Relaxed structures: MnNi3

In MnNi3, one Ni atom in 24 was replaced by Cr, Mo or Ru. All runs used one cell of 32 atoms, in which the atoms and the lattice relaxed.

Cr substituting for Ni in MnNi3 (Pm-3m), 1 in 24, spin-polarized, relaxed in r2SCAN:
{"group": "P4/mmm", "cell": {"a": 7.154, "c": 7.047}, "sites": [["Cr", "1a", 0, 0, 0], ["Mn", "4j", 0.2576, 0.2576, 0], ["Mn", "4k", 0.2491, 0.2491, 0.5], ["Ni", "1b", 0, 0, 0.5], ["Ni", "1c", 0.5, 0.5, 0], ["Ni", "1d", 0.5, 0.5, 0.5], ["Ni", "2e", 0, 0.5, 0.5], ["Ni", "2f", 0, 0.5, 0], ["Ni", "8s", 0, 0.2512, 0.2482], ["Ni", "8t", 0.2503, 0.5, 0.2527]]}

Cr substituting for Ni in MnNi3 (Pm-3m), 1 in 24, spin-polarized, relaxed in PBEsol (doubtful):
{"group": "P4/mmm", "cell": {"a": 7.003, "c": 7.04}, "sites": [["Cr", "1a", 0, 0, 0], ["Mn", "4j", 0.2484, 0.2484, 0], ["Mn", "4k", 0.2505, 0.2505, 0.5], ["Ni", "1b", 0, 0, 0.5], ["Ni", "1c", 0.5, 0.5, 0], ["Ni", "1d", 0.5, 0.5, 0.5], ["Ni", "2e", 0, 0.5, 0.5], ["Ni", "2f", 0, 0.5, 0], ["Ni", "8s", 0, 0.2513, 0.2513], ["Ni", "8t", 0.2501, 0.5, 0.2494]]}

Mo substituting for Ni in MnNi3 (Pm-3m), 1 in 24, spin-polarized, relaxed in r2SCAN (doubtful):
{"group": "P4/mmm", "cell": {"a": 7.129, "c": 7.131}, "sites": [["Mn", "4j", 0.2555, 0.2555, 0], ["Mn", "4k", 0.2507, 0.2507, 0.5], ["Mo", "1a", 0, 0, 0], ["Ni", "1b", 0, 0, 0.5], ["Ni", "1c", 0.5, 0.5, 0], ["Ni", "1d", 0.5, 0.5, 0.5], ["Ni", "2e", 0, 0.5, 0.5], ["Ni", "2f", 0, 0.5, 0], ["Ni", "8s", 0, 0.2539, 0.2519], ["Ni", "8t", 0.2504, 0.5, 0.2511]]}

Mo substituting for Ni in MnNi3 (Pm-3m), 1 in 24, spin-polarized, relaxed in PBEsol (doubtful):
{"group": "P4/mmm", "cell": {"a": 7.034, "c": 7.054}, "sites": [["Mn", "4j", 0.2535, 0.2535, 0], ["Mn", "4k", 0.2504, 0.2504, 0.5], ["Mo", "1a", 0, 0, 0], ["Ni", "1b", 0, 0, 0.5], ["Ni", "1c", 0.5, 0.5, 0], ["Ni", "1d", 0.5, 0.5, 0.5], ["Ni", "2e", 0, 0.5, 0.5], ["Ni", "2f", 0, 0.5, 0], ["Ni", "8s", 0, 0.254, 0.2518], ["Ni", "8t", 0.2506, 0.5, 0.2505]]}

Ru substituting for Ni in MnNi3 (Pm-3m), 1 in 24, spin-polarized, relaxed in r2SCAN (doubtful):
{"group": "P4/mmm", "cell": {"a": 7.106, "c": 7.136}, "sites": [["Mn", "4j", 0.252, 0.252, 0], ["Mn", "4k", 0.2508, 0.2508, 0.5], ["Ni", "1b", 0, 0, 0.5], ["Ni", "1c", 0.5, 0.5, 0], ["Ni", "1d", 0.5, 0.5, 0.5], ["Ni", "2e", 0, 0.5, 0.5], ["Ni", "2f", 0, 0.5, 0], ["Ni", "8s", 0, 0.2528, 0.2528], ["Ni", "8t", 0.2506, 0.5, 0.2502], ["Ru", "1a", 0, 0, 0]]}

Ru substituting for Ni in MnNi3 (Pm-3m), 1 in 24, spin-polarized, relaxed in PBEsol:
{"group": "P4/mmm", "cell": {"a": 7.013, "c": 7.053}, "sites": [["Mn", "4j", 0.2508, 0.2508, 0], ["Mn", "4k", 0.2506, 0.2506, 0.5], ["Ni", "1b", 0, 0, 0.5], ["Ni", "1c", 0.5, 0.5, 0], ["Ni", "1d", 0.5, 0.5, 0.5], ["Ni", "2e", 0, 0.5, 0.5], ["Ni", "2f", 0, 0.5, 0], ["Ni", "8s", 0, 0.2527, 0.2527], ["Ni", "8t", 0.2504, 0.5, 0.2498], ["Ru", "1a", 0, 0, 0]]}
